Relaxed structures: CaPd2P2

In CaPd2P2, every Pd atom was replaced by Ru or Rh. Each began in the structure of CaPd2P2, and the atoms and the lattice relaxed within its symmetry.

CaPd2P2 (I4/mmm), relaxed in PBE (SIESTA):
{"group": "I4/mmm", "cell": {"a": 4.196, "c": 9.724}, "sites": [["Ca", "2a", 0, 0, 0], ["P", "4e", 0, 0, 0.3872], ["Pd", "4d", 0, 0.5, 0.25]]}
